Relaxed structures: Sc2TaNbO8

In Sc2TaNbO8, one O atom in 32 (site 4 of 4) was replaced by N or As. All runs used one cell of 48 atoms, in which the atoms and the lattice relaxed.

N substituting for O (site 4 of 4) in Sc2TaNbO8 (C2), 1 in 32, spin-polarized, relaxed in HSE06:
48
Lattice="-0.2929 -0.0482 -7.3221 -6.6339 -5.272 3.7165 -6.6559 5.35 3.7907" pbc="T T T"
Nb -1.937 1.108 -5.474
O -3.682 -0.383 -5.382
O -3.382 2.219 -5.167
O -5.496 3.051 -3.855
O -1.819 0.35 -3.706
Ta -3.535 -1.128 -3.6
Sc -6.92 -1.408 -3.528
O -5.27 0.337 -3.499
Ta -6.943 4.197 -3.53
O -4.998 -2.268 -3.339
O -7.111 -3.107 -2.116
O -3.721 2.221 -2.054
Sc -5.15 -3.927 -1.788
O -3.401 -0.37 -1.825
O -10.193 -0.354 -1.726
Nb -5.179 1.13 -1.737
Sc -8.578 1.419 -1.696
O -6.804 4.932 -1.746
O -6.901 -0.404 -1.642
O -6.635 2.219 -1.429
N -5.323 -2.268 -0.291
O -8.74 3.098 -0.18
O -5.064 0.384 0.028
Sc -10.203 -1.389 0.143
Sc -3.36 -1.386 0.059
O -11.878 0.384 0.084
O -1.726 0.353 0.088
Sc -6.794 3.907 0.126
Ta -6.815 -1.095 0.171
O -8.515 0.397 0.204
O -8.291 -2.22 0.385
O -4.855 3.083 0.376
O -6.956 2.277 1.64
Sc -8.417 -3.873 1.898
O -6.658 -0.312 1.927
Sc -5.025 1.43 1.915
O -6.446 -2.99 2.043
O -10.182 -0.33 2.027
Nb -8.413 1.182 1.963
O -6.797 4.993 2.007
O -9.849 2.286 2.215
O -8.566 -2.2 3.451
O -8.329 0.407 3.737
Ta -10.016 -1.069 3.809
O -11.752 0.401 3.898
O -8.095 3.094 4.085
O -10.22 2.295 5.332
Nb -11.67 1.191 5.645

N substituting for O (site 4 of 4) in Sc2TaNbO8 (C2), 1 in 32, spin-polarized, relaxed in PBEsol (doubtful: this method may have relaxed the cell to another structure than the given one):
48
Lattice="-0.2738 -0.2609 -7.3001 -6.6405 -5.1212 3.569 -6.6506 5.4022 3.9513" pbc="T T T"
Nb -1.936 1.027 -5.537
O -3.657 -0.534 -5.389
O -3.415 2.059 -5.047
O -1.805 0.241 -3.749
Sc -6.912 -1.486 -3.563
Ta -3.507 -1.208 -3.567
O -5.254 0.256 -3.516
O -5.458 2.872 -3.537
Ta -6.899 4.073 -3.386
O -4.996 -2.321 -3.347
O -7.016 -3.083 -2.037
O -3.637 2.178 -1.896
O -3.385 -0.4 -1.823
Sc -8.5 1.233 -1.787
Nb -5.183 1.157 -1.807
O -6.913 -0.412 -1.695
O -6.796 4.848 -1.614
O -6.673 2.159 -1.29
O -5.049 0.319 -0.033
O -11.869 0.399 0.048
N -5.391 -2.411 0.149
Sc -3.398 -1.39 0.095
Sc -10.194 -1.345 0.134
Ta -6.781 -1.071 0.127
O -1.714 0.375 0.057
O -8.553 0.415 0.168
O -8.702 3.011 0.259
Sc -6.776 3.882 0.276
O -8.288 -2.179 0.357
O -4.859 3.002 0.445
Sc -8.394 -3.857 1.699
Sc -5.019 1.376 1.845
O -6.88 2.314 1.819
O -6.676 -0.236 1.866
Sc -11.816 1.345 1.903
Nb -8.467 1.324 1.869
O -10.16 -0.282 1.983
O -6.485 -2.919 2.132
O -6.773 5.028 2.104
O -9.979 2.296 2.441
O -8.537 -2.155 3.587
O -8.321 0.48 3.659
Ta -10.01 -0.991 3.781
O -11.739 0.418 3.815
O -8.102 3.19 4.158
O -9.946 -0.144 5.529
Nb -11.629 1.405 5.463
O -10.055 2.415 5.556

N substituting for O (site 4 of 4) in Sc2TaNbO8 (C2), 1 in 32, spin-polarized, relaxed in r2SCAN:
48
Lattice="-0.2805 -0.0442 -7.3172 -6.6736 -5.2653 3.7297 -6.6924 5.3347 3.798" pbc="T T T"
Nb -1.934 1.132 -5.466
O -3.708 -0.376 -5.356
O -3.401 2.235 -5.164
O -5.509 3.026 -3.835
O -1.79 0.341 -3.709
Ta -3.546 -1.147 -3.59
Sc -6.947 -1.39 -3.515
O -5.312 0.329 -3.475
Ta -6.968 4.163 -3.516
O -5.02 -2.28 -3.343
O -7.126 -3.089 -2.102
O -3.72 2.236 -2.048
Sc -5.171 -3.933 -1.771
O -3.39 -0.36 -1.832
O -10.218 -0.351 -1.719
Nb -5.199 1.156 -1.726
Sc -8.613 1.393 -1.68
O -6.809 4.924 -1.749
O -6.955 -0.397 -1.615
O -6.679 2.231 -1.416
N -5.345 -2.275 -0.268
O -8.777 3.075 -0.159
O -5.06 0.374 0.026
Sc -3.381 -1.372 0.064
O -1.756 0.345 0.103
O -11.905 0.367 0.1
Sc -6.828 3.917 0.136
Sc -10.249 -1.371 0.164
Ta -6.846 -1.119 0.184
O -8.587 0.385 0.232
O -8.334 -2.236 0.384
O -4.884 3.06 0.367
O -6.979 2.286 1.65
Sc -8.462 -3.886 1.917
O -6.674 -0.307 1.925
Sc -5.052 1.411 1.925
Nb -8.454 1.2 1.979
O -6.849 4.986 2.033
O -6.495 -2.968 2.06
O -10.255 -0.328 2.063
O -9.913 2.297 2.229
O -8.608 -2.217 3.471
O -8.351 0.39 3.741
Ta -10.071 -1.096 3.827
O -11.842 0.387 3.931
O -8.145 3.066 4.08
O -10.265 2.297 5.343
Nb -11.734 1.203 5.672
